Hexagonal PrCo3Ga2 from first principles

The starting structure is Materials Project mp-1179854.

Method
VASP relaxed the atoms and the lattice in PBE, with PBE PAW potentials (Co, Ga_d, Pr_3), a 520 eV cutoff, Gaussian smearing of 0.1 eV and 3×3×7 k-points along the computed cell's own vectors. The spins are collinear and spin–orbit coupling is left out, so no moment has an orbital part. An atom's moment is the part within a sphere round it, so the atoms' moments needn't add up to the cell's. In a test, such moments on V to Ni lay typically 0.2 to 0.4 μB from measured ordered moments. In a test, a search of spin orders like the one below ended with antiparallel spins for three in four known antiferromagnets, and with parallel ones for seven in eight ferromagnets.

Computing times, on virtual CPUs of a shared Intel Xeon server
Method | k-points | Work | Runs | Total CPU time
PBE (VASP) | 3×3×7 | 1 cell of 18 atoms, relaxed | 4 | 1.9 h
A total includes any relaxation, mostly from another method's geometry, and further runs for band edges, spin states, other properties or references, whose cells and meshes can differ.

The 4f electrons of Pr are frozen in the core, as in Pr³⁺, so no computed moment includes theirs. By Hund's rules the free ion has 3.2 μB, from spin and orbit together, and a crystal's field can lower that. The PBE formation energy is against the pure elements, each relaxed by the same method, and has no fitted corrections. In a test on known compounds, such values lay typically 0.05 eV per atom from measured enthalpies, and over 0.18 in one case of ten. It doesn't show whether the crystal is stable against other compounds.

Structure
The crystal is hexagonal, P6/mmm (No. 191), with a = 9.158 Å, c = 3.841 Å. These and the sites are of the conventional cell, and the computed one has 18 atoms.

Element | Site | Position | Spin moment in PBE, without the 4f electrons of Pr (μB)
Co | 3f | 0, 1/2, 0 | 0.77
Co | 6l | 0.1820, 0.3640, 0 | 0.15
Ga | 6k | 0, 0.3172, 1/2 | −0.02
Pr | 1a | 0, 0, 0 | −0.05
Pr | 2d | 1/3, 2/3, 1/2 | −0.05

Results
Net spin moment of the 18-atom cell, without the 4f electrons of Pr: PBE gives 2.67 μB
Formation energy: PBE gives −0.313 eV/atom
Volume: PBE gives 15.50 Å³ per atom

In PBE the state given has parallel spins, and no gap or one of under 0.1 eV. Its spins started with sizes of 2.5 μB on Co. The crystal was first relaxed from a start with parallel spins, and one other pattern of signs was then tried at that geometry. The first state is the one given. The other had antiparallel spins that don't cancel, with a net moment of 0.95 μB for this cell, and lay 2 meV per atom of Co above it. So small a difference leaves the true order open. The relaxation kept the symmetry of the atoms and their starting spins. Any distortions of under 0.02 Å were then averaged out.